Trigonal Cd3BeS2Se2 from first principles

Cd3BeS2Se2 was derived from Cd3ZnS2Se2 (P3m1; itself made from CdS by substitution) by replacing Zn by Be.

How was it computed?
Structure relaxed by PBE in the program GPAW. Also run on that structure: the hybrid HSE06 (VASP) and SCAN (GPAW). Relaxed separately: the machine-learned potential MACE-MPA-0.

Computing times, on virtual CPUs of a shared server
Method | k-points | One run
PBE (GPAW) | 7×7×2 | 94 s on 2 CPUs
SCAN (GPAW) | 7×7×2 | 4 min on 2 CPUs
HSE06 (VASP) | 4×4×1 | not given
MACE-MPA-0 | n/a | under 1 s on 1 CPU
One run is the wall time to compute the 8-atom cell from scratch, at fixed geometry with those k-points, plus any analysis of its bands, orbitals and charges, which differs between methods.

The formation energy's elemental references include the S8 molecule.

Where are the atoms?
The crystal is trigonal (P3m1). Its primitive cell in extended XYZ format, in Å:
8
Lattice="2.0419 -3.5367 0 -4.0838 0 0 0 0 -13.6254" pbc="T T T"
S 0 -2.358 -7.724
S -2.042 -1.179 -4.237
Be -2.042 -1.179 -13.603
Se -2.042 -1.179 -11.377
Se 0 -2.358 -0.616
Cd 0 -2.358 -10.249
Cd 0 -2.358 -3.277
Cd -2.042 -1.179 -6.772

Be has 4 Se at 2.23 to 2.44 Å.

What does the calculation predict?
Band gap (eV): PBE gives 1.01, HSE06 gives 1.98, SCAN gives 1.38
Formation energy (eV/atom): PBE gives −0.613, MACE-MPA-0 gives −0.607
Volume per atom (Å³): PBE gives 24.60, MACE-MPA-0 gives 24.85
Bulk modulus (GPa): MACE-MPA-0 gives 54
Harmonic-mean electron mass (m_e): SCAN gives 0.156
Harmonic-mean hole mass (m_e): SCAN gives 0.45
Highest TO phonon at Γ (cm⁻¹): PBE gives 504, MACE-MPA-0 gives 509

In PBE the gap is direct; the valence edge is mainly Se p; the conduction edge is mainly Cd s and S s.

What is known of its stability?
At 0 K, PBE finds no imaginary vibration at the zone centre.